Relaxed structures: BP

Films of BP with (110) faces were cut to different thicknesses. Each has the bulk's composition, and bare surfaces. The in-plane lattice was held at the bulk's, and all atoms relaxed.

BP (F-43m), relaxed in LDA (ABINIT):
{"group": "F-43m", "cell": {"a": 4.487}, "sites": [["B", "4a", 0, 0, 0], ["P", "4c", 0.25, 0.25, 0.25]]}

The (110) surface of BP (F-43m), 4.8 Å film, relaxed in LDA (ABINIT):
6
Lattice="4.4872 0 0 0 3.1729 0 0 0 16.1757" pbc="T T F"
P 3.332 0 6.341
B 2.416 1.586 6.837
B 4.356 0 8.088
P 0.974 1.586 8.088
B 2.416 1.586 9.339
P 3.332 0 9.835

The (110) surface of BP (F-43m), 6.4 Å film, relaxed in LDA (ABINIT):
8
Lattice="4.4872 0 0 0 3.1729 0 0 0 17.7635" pbc="T T F"
P 3.354 0 6.369
B 2.418 1.586 6.843
B 4.422 0 8.063
P 1.024 1.586 8.091
P 3.268 0 9.672
B 2.178 1.586 9.701
B 0.174 0 10.92
P 1.111 1.586 11.395

The (110) surface of BP (F-43m), 7.9 Å film, relaxed in LDA (ABINIT):
10
Lattice="4.4872 0 0 0 3.1729 0 0 0 19.3514" pbc="T T F"
P 3.375 0 6.362
B 2.44 1.586 6.838
B 4.426 0 8.077
P 1.033 1.586 8.08
P 3.308 0 9.676
B 2.19 1.586 9.676
B 4.426 0 11.274
P 1.033 1.586 11.272
B 2.44 1.586 12.514
P 3.375 0 12.99

The (110) surface of BP (F-43m), 9.5 Å film, relaxed in LDA (ABINIT):
12
Lattice="4.4872 0 0 0 3.1729 0 0 0 20.9392" pbc="T T F"
P 3.382 0 6.374
B 2.447 1.586 6.845
B 4.442 0 8.081
P 1.045 1.586 8.086
P 3.314 0 9.666
B 2.197 1.586 9.686
B 4.44 0 11.253
P 1.07 1.586 11.273
P 3.288 0 12.853
B 2.198 1.586 12.858
B 0.204 0 14.094
P 1.139 1.586 14.565
